Relaxed structures: HfSSe

One point defect at a time was put into HfSSe: S vacancy; Hf vacancy (next to 6 Se); S interstitial. The perfect cell has 24 atoms. Its lattice was held, and the atoms relaxed.

HfSSe (P-6m2), relaxed in PBE+D3(BJ) (GPAW):
{"group": "P-6m2", "cell": {"a": 3.569, "c": 12.328}, "sites": [["Hf", "1c", "1/3", "2/3", 0], ["Hf", "1f", "2/3", "1/3", 0.5], ["S", "2i", "2/3", "1/3", 0.1257], ["Se", "2h", "1/3", "2/3", 0.3624]]}

A neutral S vacancy in HfSSe (P-6m2), 24-atom cell, relaxed in PBE+D3(BJ) (GPAW):
{"group": "P3m1", "cell": {"a": 7.138, "c": 12.328}, "sites": [["Hf", "1a", 0, 0, 0.4975], ["Hf", "1c", "2/3", "1/3", 0.995], ["Hf", "3d", 0.1927, 0.3855, 0.9949], ["Hf", "3d", 0.5001, 0.0002, 0.4943], ["S", "1a", 0, 0, 0.9843], ["S", "3d", 0.5035, 0.007, 0.8645], ["S", "3d", 0.504, 0.008, 0.1254], ["Se", "1c", "2/3", "1/3", 0.3572], ["Se", "1c", "2/3", "1/3", 0.6318], ["Se", "3d", 0.1657, 0.3314, 0.3575], ["Se", "3d", 0.1668, 0.3337, 0.633]]}

A neutral Hf vacancy (next to 6 Se) in HfSSe (P-6m2), 24-atom cell, relaxed in PBE+D3(BJ) (GPAW):
23
Lattice="7.1384 0 0 -3.5692 6.1821 0 0 0 12.328" pbc="T T T"
Hf 1.77 1.005 0.021
Hf 5.339 1.005 0.021
Hf -0.015 4.108 0.004
S -0.015 2.04 1.576
S 3.554 2.03 1.566
S -1.811 5.132 1.551
S 1.78 5.132 1.551
Se -0.015 4.365 4.338
Se 3.554 4.056 4.436
Se 1.536 1.134 4.964
Se 5.572 1.134 4.964
Hf 3.554 2.16 6.214
Hf -1.715 4.959 6.17
Hf 1.685 4.959 6.17
Se 1.558 1.085 7.463
Se 5.55 1.085 7.463
Se 3.554 4.077 7.933
Se -0.015 4.265 7.972
S -0.015 2.036 10.786
S 3.554 2.018 10.777
S -1.8 5.148 10.777
S 1.77 5.148 10.777
Hf 3.554 4.1 12.308

A neutral S interstitial in HfSSe (P-6m2), 24-atom cell, relaxed in PBE+D3(BJ) (GPAW):
25
Lattice="7.1384 0 0 -3.5692 6.1821 0 0 0 12.328" pbc="T T T"
Hf -0.054 4.04 0.034
Hf 3.624 4.04 0.034
S 5.354 2.364 0.978
S 1.785 5.463 1.188
S -1.785 5.299 1.575
S 0.723 2.329 1.777
S 2.847 2.329 1.777
Se 1.785 0.946 4.512
Se 5.354 0.969 4.503
Se -0.002 4.059 4.485
Se 3.571 4.059 4.485
Hf 0.001 1.977 6.195
Hf 3.568 1.977 6.195
Hf -1.785 5.059 6.189
Hf 1.785 5.053 6.16
Se 1.785 0.925 7.877
Se 5.354 0.902 7.905
Se -0.009 4.012 7.873
Se 3.578 4.012 7.873
S 1.785 4.638 10.581
S 0.158 1.989 10.668
S 3.411 1.989 10.668
S -1.785 5.047 10.74
Hf 5.354 0.784 11.419
Hf 1.785 0.955 12.244
